Trigonal In3Ga4P7 from first principles

The starting structure is that of GaP (F-43m), with 3/7 of the Ga replaced by In in one ordered arrangement.

Structure relaxed by PBEsol in the program VASP. Also run on that structure: LDA (Quantum ESPRESSO). Relaxed separately: the machine-learned potential PET-OMat-S.

Computing times, on virtual CPUs of a shared server
Method | k-points | One run
PBEsol (VASP) | 7×7×7 | not given
LDA (Quantum ESPRESSO) | 7×7×7 | 7.2 min on 12 CPUs
PET-OMat-S | n/a | under 1 s on 1 CPU
One run is the wall time to compute the 14-atom cell from scratch, at fixed geometry with those k-points, plus any analysis of its bands, orbitals and charges, which differs between methods.

The formation energy's elemental references include orthorhombic P.

The crystal is trigonal (R3m). Its primitive cell in POSCAR format:
In3Ga4P7
1.0
-1.9876 -3.4427 0
-3.9752 0 0
1.9876 1.1476 -22.8301
P Ga In
7 4 3
Direct
0.9645 0.9645 0.8935
0.2467 0.2467 0.7402
0.5349 0.5349 0.6047
0.8231 0.8231 0.4692
0.1115 0.1115 0.3344
0.394 0.394 0.1819
0.6761 0.6761 0.0284
0.9988 0.9988 0.9963
0.5693 0.5693 0.708
0.8575 0.8575 0.5725
0.1457 0.1457 0.4371
0.2838 0.2838 0.8515
0.4308 0.4308 0.2925
0.7132 0.7132 0.1397

In has 4 P at 2.49 to 2.54 Å; Ga has 4 P at 2.35 to 2.41 Å.

Property | PBEsol | PET-OMat-S | LDA
Band gap (eV) | 0.73 | n/a | 0.61
Formation energy (eV/atom) | −0.283 | −0.307 | n/a
Volume per atom (Å³) | 22.32 | 23.23 | n/a
Bulk modulus (GPa) | n/a | 66 | n/a
Harmonic-mean electron mass (m_e) | 0.096 | n/a | 0.078
Harmonic-mean hole mass (m_e) | 0.21 | n/a | 0.19

In PBEsol the gap is direct; the valence edge is mainly P p; the conduction edge is mainly Ga s and P s.

At 0 K, PET-OMat-S finds no imaginary vibration in a supercell of 56 atoms.